Relaxed structures: TiNi2Te3

One point defect at a time was put into TiNi2Te3: Ti-on-Ni antisite (8-fold site); Te vacancy (next to 3 Ni and 1 Ti); Ti-on-Te antisite (next to 2 Ni and 2 Ti). The perfect cell has 24 atoms. Its lattice was held, and the atoms relaxed.

TiNi2Te3 (P21/m), relaxed in r2SCAN+rVV10:
{"group": "P2_1/m", "cell": {"a": 7.339, "b": 3.789, "c": 10.132, "beta": 106.97}, "sites": [["Ni", "2e", 0.0436, 0.25, 0.433], ["Ni", "2e", 0.4083, 0.75, 0.9139], ["Te", "2e", 0.0458, 0.75, 0.8306], ["Te", "2e", 0.2747, 0.75, 0.5044], ["Te", "2e", 0.4274, 0.75, 0.1659], ["Ti", "2e", 0.197, 0.25, 0.6995]]}

TiNi2Te3 (P21/m), relaxed in rVV10:
{"group": "P2_1/m", "cell": {"a": 7.411, "b": 3.845, "c": 10.212, "beta": 106.61}, "sites": [["Ni", "2e", 0.0443, 0.25, 0.4326], ["Ni", "2e", 0.4067, 0.75, 0.9133], ["Te", "2e", 0.0421, 0.75, 0.8327], ["Te", "2e", 0.2794, 0.75, 0.5056], ["Te", "2e", 0.4268, 0.75, 0.1686], ["Ti", "2e", 0.1955, 0.25, 0.7006]]}

A neutral Ti-on-Ni antisite (8-fold site) in TiNi2Te3 (P21/m), 24-atom cell, relaxed in r2SCAN+rVV10:
24
Lattice="0 7.5774 0 7.3383 -3.7887 0.094 -4.257 0 -9.7465" pbc="T T T"
Ti -0.261 2.842 -8.888
Ni -0.068 -0.947 -8.847
Te -1.718 0.802 -8.082
Te -1.718 4.881 -8.082
Te 2.312 -0.947 -8.032
Te 2.259 2.842 -7.978
Ti 0.746 0.844 -6.719
Ti 0.746 4.839 -6.719
Ni 2.09 -0.947 -5.473
Ni 2.078 2.842 -5.466
Te -0.467 2.842 -4.97
Te -0.479 6.63 -4.874
Te 3.563 -2.837 -4.73
Te 3.563 0.943 -4.73
Ni 1.009 0.958 -4.194
Ni 1.009 4.725 -4.194
Ti 2.332 -0.947 -2.929
Ti 2.376 2.842 -2.881
Te 4.767 2.842 -1.669
Te 4.638 -0.947 -1.558
Te 0.854 0.952 -1.638
Te 0.854 4.731 -1.638
Ni 3.245 0.997 -0.769
Ni 3.245 4.686 -0.769

A neutral Ti-on-Ni antisite (8-fold site) in TiNi2Te3 (P21/m), 24-atom cell, relaxed in rVV10:
24
Lattice="0 7.6908 0 7.4101 -3.8454 0.1207 -4.3327 0 -9.8584" pbc="T T T"
Ti -0.301 2.884 -8.962
Ni -0.086 -0.961 -8.931
Te 2.342 -0.961 -8.126
Te -1.778 0.819 -8.139
Te 2.264 2.884 -8.083
Te -1.778 4.949 -8.139
Ti 0.741 0.853 -6.799
Ti 0.741 4.915 -6.799
Ni 2.107 -0.961 -5.523
Ni 2.087 2.884 -5.522
Te -0.518 2.884 -5.042
Te -0.529 6.729 -4.94
Te 3.614 -2.882 -4.754
Te 3.614 0.959 -4.754
Ni 0.999 0.974 -4.229
Ni 0.999 4.794 -4.229
Ti 2.327 -0.961 -2.941
Ti 2.384 2.884 -2.89
Te 4.826 2.884 -1.671
Te 4.69 -0.961 -1.582
Te 0.826 0.969 -1.631
Te 0.826 4.799 -1.631
Ni 3.266 1.016 -0.768
Ni 3.266 4.752 -0.768

A neutral Te vacancy (next to 3 Ni and 1 Ti) in TiNi2Te3 (P21/m), 24-atom cell, relaxed in r2SCAN+rVV10:
23
Lattice="0 7.5774 0 7.3383 -3.7887 0.094 -4.257 0 -9.7465" pbc="T T T"
Ni -0.298 -0.947 -8.9
Ni -0.125 2.842 -8.846
Te 2.136 -0.947 -8.121
Te -1.635 0.971 -8.085
Te -1.635 4.712 -8.085
Te 2.283 2.842 -7.998
Ti 0.733 0.977 -6.782
Ti 0.733 4.706 -6.782
Ni 2.067 -0.947 -5.53
Ni 2.145 2.842 -5.426
Te -0.403 2.842 -4.872
Te -0.457 6.63 -4.922
Te 3.596 -2.788 -4.698
Te 3.596 0.894 -4.698
Ni 1.056 0.903 -4.196
Ni 1.056 4.78 -4.196
Ti 2.445 -0.947 -2.869
Ti 2.347 2.842 -2.877
Te 0.827 0.896 -1.66
Te 0.827 4.787 -1.66
Te 4.732 2.842 -1.559
Ni 3.113 1.142 -0.748
Ni 3.113 4.541 -0.748

A neutral Te vacancy (next to 3 Ni and 1 Ti) in TiNi2Te3 (P21/m), 24-atom cell, relaxed in rVV10:
23
Lattice="0 7.6908 0 7.4101 -3.8454 0.1207 -4.3327 0 -9.8584" pbc="T T T"
Ni -0.313 -0.961 -9.044
Ni -0.142 2.884 -8.94
Te 2.156 -0.961 -8.213
Te -1.675 0.986 -8.166
Te -1.675 4.782 -8.166
Te 2.314 2.884 -8.082
Ti 0.731 0.995 -6.851
Ti 0.731 4.773 -6.851
Ni 2.067 -0.961 -5.574
Ni 2.147 2.884 -5.465
Te -0.522 6.729 -4.997
Te -0.468 2.884 -4.929
Te 3.637 -2.821 -4.701
Te 3.637 0.898 -4.701
Ni 1.03 0.917 -4.224
Ni 1.03 4.851 -4.224
Ti 2.336 2.884 -2.872
Ti 2.459 -0.961 -2.833
Te 0.786 0.916 -1.647
Te 4.779 2.884 -1.579
Te 0.786 4.852 -1.647
Ni 3.165 1.078 -0.789
Ni 3.165 4.691 -0.789

A neutral Ti-on-Te antisite (next to 2 Ni and 2 Ti) in TiNi2Te3 (P21/m), 24-atom cell, relaxed in r2SCAN+rVV10:
24
Lattice="0 7.5774 0 7.3383 -3.7887 0.094 -4.257 0 -9.7465" pbc="T T T"
Ni -0.202 -0.947 -8.845
Ni -0.166 2.842 -8.76
Ti 2.07 2.842 -8.288
Te -1.724 0.875 -8.106
Te -1.724 4.809 -8.106
Te 2.191 -0.947 -8.011
Ti 0.573 0.86 -6.7
Ti 0.573 4.823 -6.7
Ni 1.924 2.842 -5.97
Ni 2.044 -0.947 -5.427
Te 3.452 1.058 -4.89
Te 3.452 4.625 -4.89
Te -0.468 2.842 -4.84
Te -0.463 6.63 -4.767
Ni 1.033 0.991 -4.101
Ni 1.033 4.692 -4.101
Ti 2.418 -0.947 -2.885
Ti 2.533 2.842 -2.85
Te 4.749 -0.947 -1.567
Te 0.988 0.96 -1.567
Te 0.988 4.723 -1.567
Te 4.937 2.842 -1.386
Ni 3.383 0.995 -0.754
Ni 3.383 4.688 -0.754

A neutral Ti-on-Te antisite (next to 2 Ni and 2 Ti) in TiNi2Te3 (P21/m), 24-atom cell, relaxed in rVV10:
24
Lattice="0 7.6908 0 7.4101 -3.8454 0.1207 -4.3327 0 -9.8584" pbc="T T T"
Ni -0.215 -0.961 -8.931
Ni -0.149 2.884 -8.852
Ti 2.108 2.884 -8.318
Te -1.78 0.889 -8.177
Te -1.78 4.879 -8.177
Te 2.227 -0.961 -8.101
Ti 0.576 0.882 -6.785
Ti 0.576 4.886 -6.785
Ni 1.949 2.884 -5.975
Ni 2.055 -0.961 -5.473
Te 3.518 1.064 -4.89
Te -0.533 2.884 -4.902
Te 3.518 4.704 -4.89
Te -0.52 6.729 -4.855
Ni 1.021 1.006 -4.149
Ni 1.021 4.763 -4.149
Ti 2.401 -0.961 -2.893
Ti 2.512 2.884 -2.863
Te 4.792 -0.961 -1.594
Te 0.939 0.971 -1.561
Te 0.939 4.797 -1.561
Te 4.974 2.884 -1.441
Ni 3.391 1.014 -0.767
Ni 3.391 4.754 -0.767
